Relaxed structures: Si2N2O

In Si2N2O at 4 GPa, every Si atom was replaced by Ti or Ge. Each began in the structure of Si2N2O, and the atoms and the lattice relaxed at 4 GPa within its symmetry.

Ti2N2O (Cmcm), at 4 GPa, relaxed in PBEsol (Quantum ESPRESSO):
{"group": "Cmcm", "cell": {"a": 10.34, "b": 6.283, "c": 3.986}, "sites": [["N", "8g", 0.1897, 0.1399, 0.75], ["O", "4c", 0, 0.2719, 0.25], ["Ti", "8g", 0.1628, 0.1686, 0.25]]}

Ge2N2O (Cmc21), at 4 GPa, relaxed in PBEsol (Quantum ESPRESSO):
{"group": "Cmc2_1", "cell": {"a": 9.193, "b": 5.653, "c": 5.06}, "sites": [["Ge", "8b", 0.172, 0.1602, 0.7755], ["N", "8b", 0.1979, 0.1326, 0.1306], ["O", "4a", 0, 0.2682, 0.6806]]}
